Orthorhombic Fe9Ni3O16 from first principles

The starting structure is that of Mn9Zn3O16 (P-4m2), with Zn replaced by Ni, and Mn replaced by Fe.

Method
VASP relaxed the atoms and the lattice in PBE+U, with PBE PAW potentials (O, Fe_pv, Ni_pv), a 520 eV cutoff, Gaussian smearing of 0.05 eV, U = 5.3 eV on Fe d, U = 6.2 eV on Ni d and 4×4×3 k-points along the computed cell's own vectors. r2SCAN was run once at that geometry, with no U, from the same starting spins. The spins are collinear and spin–orbit coupling is left out, so no moment has an orbital part. An atom's moment is the part within a sphere round it, so the atoms' moments needn't add up to the cell's. In a test, such moments on V to Ni lay typically 0.2 to 0.4 μB from measured ordered moments. In a test, a search of spin orders like the one below ended with antiparallel spins for three in four known antiferromagnets, and with parallel ones for seven in eight ferromagnets.

Computing times, on virtual CPUs of a shared Intel Xeon server
Method | k-points | Work | Runs | Total CPU time
PBE+U (VASP) | 4×4×3 | 1 cell of 28 atoms, relaxed | 29 | 55 h
r2SCAN (VASP) | 4×4×3 | 1 cell of 28 atoms, fixed geometry | 1 | 2.8 h
A total includes any relaxation, mostly from another method's geometry, and further runs for band edges, spin states, other properties or references, whose cells and meshes can differ.

The relaxed crystal lies within 0.1 Å of the higher symmetry P-4m2. In a test of crystals so near a higher symmetry, about one in twenty had stopped over 1 meV per atom short of its minimum. The PBE+U formation energy is against the pure elements, each relaxed by the same method but with no U on Fe or Ni. It includes the fitted corrections of Wang et al. (2021) that the Materials Project uses: −0.687 eV for each O, −2.256 eV for each Fe and −2.541 eV for each Ni. In a test on known compounds, such values lay typically 0.05 eV per atom from measured enthalpies, and over 0.18 in one case of ten. It doesn't show whether the crystal is stable against other compounds.

Structure
The crystal is orthorhombic, Pmm2 (No. 25), with a = 6.061 Å, b = 6.092 Å, c = 8.445 Å. These and the sites are of the conventional cell, and the computed one has 28 atoms.

Element | Site | Position | Spin moment in PBE+U (μB) | Spin moment in r2SCAN (μB)
O | 2g | 0, 0.2236, 0.1170 | −0.10 | −0.15
O | 2h | 1/2, 0.2772, 0.6176 | −0.10 | −0.14
O | 2f | 0.2219, 1/2, 0.8652 | 0.10 | 0.16
O | 2e | 0.2764, 0, 0.3689 | 0.10 | 0.14
O | 2g | 0, 0.2698, 0.6331 | −0.05 | −0.04
O | 2h | 1/2, 0.2249, 0.1358 | −0.07 | −0.02
O | 2e | 0.2301, 0, 0.8835 | 0.06 | 0.03
O | 2f | 0.2703, 1/2, 0.3831 | 0.05 | 0.03
Fe | 2g | 0, 0.2466, 0.8747 | 4.29 | 4.04
Fe | 2h | 1/2, 0.2516, 0.3766 | 4.29 | 4.07
Fe | 2f | 0.2475, 1/2, 0.6251 | −4.29 | −4.07
Fe | 2e | 0.2520, 0, 0.1268 | −4.28 | −4.06
Fe | 1d | 1/2, 1/2, 0.9975 | 3.72 | 3.80
Ni | 1a | 0, 0, 0.4968 | 1.82 | 1.67
Ni | 1c | 1/2, 0, 0.7449 | −1.82 | −1.67
Ni | 1b | 0, 1/2, 0.2461 | −1.81 | −1.66

Results
Property | Method and value
Net spin moment of the 28-atom cell | PBE+U gives 2.00 μB, r2SCAN gives 2.21 μB
Formation energy | PBE+U gives −1.561 eV/atom
Volume | PBE+U gives 11.14 Å³ per atom

In PBE+U the state given has antiparallel spins that don't cancel, and a gap at the computed k-points. Its spins started with sizes of 5 μB on Fe and 1 μB on Ni. The crystal was first relaxed from a start with parallel spins, and two other patterns of signs were then tried at that geometry. The lower lay 134 meV per atom of Fe or Ni below the first state, so it was relaxed in its turn and is the one given. The first had parallel spins, with a net moment of 50.00 μB for this cell. An order that wasn't tried may lie lower. The relaxation kept the symmetry of the atoms and their starting spins. Any distortions of under 0.02 Å were then averaged out. The crystal started in the space group P-4m2 and ended in Pmm2. That change may belong to this one state at 0 K, and need not be seen in a sample.